Monoclinic TbPrNi2Zn from first principles

The starting structure is that of Pr2Cu2Cd (C2/m), with the Pr on one of its sites replaced by Tb, Cu replaced by Ni, and Cd replaced by Zn.

VASP relaxed the atoms and the lattice in PBE, with PBE PAW potentials (Ni_pv, Zn, Pr_3, Tb_3), a 520 eV cutoff, Gaussian smearing of 0.1 eV and 5×5×4 k-points along the computed cell's own vectors. The spins are collinear and spin–orbit coupling is left out, so no moment has an orbital part. An atom's moment is the part within a sphere round it, so the atoms' moments needn't add up to the cell's.

Computing times, on virtual CPUs of a shared Intel Xeon server
Method | k-points | Work | Runs | Total CPU time
PBE (VASP) | 5×5×4 | 1 cell of 10 atoms, relaxed | 8 | 13 h
A total includes any relaxation, mostly from another method's geometry, and further runs for band edges, spin states, other properties or references, whose cells and meshes can differ.

The 4f electrons of Pr are frozen in the core, as in Pr³⁺, so no computed moment includes theirs. By Hund's rules the free ion has 3.2 μB, from spin and orbit together, and a crystal's field can lower that. The 4f electrons of Tb are frozen in the core, as in Tb³⁺, so no computed moment includes theirs. By Hund's rules the free ion has 9 μB, from spin and orbit together, and a crystal's field can lower that. The PBE formation energy is against the pure elements, each relaxed by the same method, and has no fitted corrections. In a test on known compounds, such values lay typically 0.05 eV per atom from measured enthalpies, and over 0.18 in one case of ten. It doesn't show whether the crystal is stable against other compounds.

Net spin moment of the 10-atom cell, without the 4f electrons of Pr and Tb: PBE gives 0.00 μB
Formation energy: PBE gives −0.385 eV/atom
Volume: PBE gives 20.22 Å³ per atom

In PBE the state given has no atom with a moment of 0.1 μB or more, and no gap or one of under 0.1 eV. Its spins started with sizes of 1.5 μB on Ni. The crystal was first relaxed from a start with parallel spins, and two other patterns of signs were then tried at that geometry. Both ended with much the same moments as the first. An order that wasn't tried may lie lower. The relaxation kept the symmetry of the atoms and their starting spins. Any distortions of under 0.02 Å were then averaged out.

The crystal is monoclinic (C2/m). Its 10-atom cell in extended XYZ format, in Å:
10
Lattice="3.9062 -3.7882 -0.0017 3.9062 3.7882 -0.0017 -1.9667 0 6.8346" pbc="T T T"
Ni 1.946 1.852 4.142
Ni 3.9 1.852 2.69
Ni 3.9 -1.852 2.69
Ni 1.946 -1.852 4.142
Zn 3.906 1.866 -0.002
Zn 3.906 -1.866 -0.002
Pr 5.876 0 1.744
Pr -0.03 0 5.087
Tb 1.933 0 1.853
Tb 3.913 0 4.978

Spin moments in μB, without the 4f electrons of Pr and Tb, in the same order of atoms:
PBE: 0.00 0.00 0.00 0.00 0.00 0.00 0.00 0.00 0.00 0.00